Ta6Cr3Mn3C2 (Imm2)

The starting structure is that of Ta6Cr3Fe3C2 (Imm2), with Fe replaced by Mn.

VASP relaxed the atoms and the lattice in PBE, with PBE PAW potentials (C, Cr_pv, Mn_pv, Ta_pv), a 520 eV cutoff, Gaussian smearing of 0.1 eV and 5×5×5 k-points along the computed cell's own vectors. The spins are collinear and spin–orbit coupling is left out, so no moment has an orbital part. An atom's moment is the part within a sphere round it, so the atoms' moments needn't add up to the cell's. In a test, such moments on V to Ni lay typically 0.2 to 0.4 μB from measured ordered moments. In a test, a search of spin orders like the one below ended with antiparallel spins for three in four known antiferromagnets, and with parallel ones for seven in eight ferromagnets.

Computing times, on virtual CPUs of a shared Intel Xeon server
Method | k-points | Work | Runs | Total CPU time
PBE (VASP) | 5×5×5 | 1 cell of 28 atoms, relaxed | 4 | 38 h
A total includes any relaxation, mostly from another method's geometry, and further runs for band edges, spin states, other properties or references, whose cells and meshes can differ.

The PBE formation energy is against the pure elements, each relaxed by the same method, and has no fitted corrections. In a test on known compounds, such values lay typically 0.05 eV per atom from measured enthalpies, and over 0.18 in one case of ten. It doesn't show whether the crystal is stable against other compounds.

Net spin moment of the 28-atom cell: PBE gives 5.55 μB
Formation energy: PBE gives −0.322 eV/atom
Volume: PBE gives 13.44 Å³ per atom

In PBE the state given has antiparallel spins that don't cancel, and no gap or one of under 0.1 eV. Its spins started with sizes of 3 μB on Cr and 4 μB on Mn. The crystal was first relaxed from a start with parallel spins, and two other patterns of signs were then tried at that geometry. The first state is the one given. The nearest other had antiparallel spins that cancel, and lay 28 meV per atom of Mn above it. An order that wasn't tried may lie lower. The relaxation kept the symmetry of the atoms and their starting spins. Any distortions of under 0.02 Å were then averaged out.

The crystal is orthorhombic (Imm2). Its 28-atom cell in POSCAR format:
Ta6Cr3Mn3C2
1.0
-4.0489 4.0552 5.7303
4.0489 -4.0552 5.7303
4.0489 4.0552 -5.7303
C Cr Mn Ta
4 6 6 12
Direct
0.2498 0.4997 0.7501
0.7495 0.4997 0.2499
0.7498 0.0004 0.2506
0.7498 0.4993 0.7494
0.7463 0.9992 0.747
0.2522 0.9992 0.253
0.2516 0.5033 0.2517
0.2516 0.9999 0.7483
0.1379 0.7964 0.3415
0.4549 0.7964 0.6585
0.4543 0.1118 0.6576
0.4543 0.7967 0.3424
0.3577 0.2024 0.1553
0.0471 0.2024 0.8447
0.0468 0.8906 0.8438
0.0468 0.2029 0.1562
0.0694 0.5694 0.5
0.6809 0.1809 0.5
0.0687 0.1807 0.4996
0.6811 0.5691 0.5004
0.6811 0.1807 0.112
0.0687 0.5691 0.888
0.4314 0.4314 0
0.8184 0.8184 0
0.4315 0.8182 0.9997
0.8186 0.4318 0.0003
0.8186 0.8182 0.3867
0.4315 0.4318 0.6133

Spin moments in μB, in the same order of atoms:
PBE: 0.01 0.01 0.00 0.00 −0.21 −0.21 −0.15 −0.15 0.17 0.17 0.74 0.74 1.27 1.27 1.38 1.38 −0.06 −0.07 −0.07 −0.07 −0.07 −0.07 −0.05 −0.04 −0.05 −0.05 −0.05 −0.05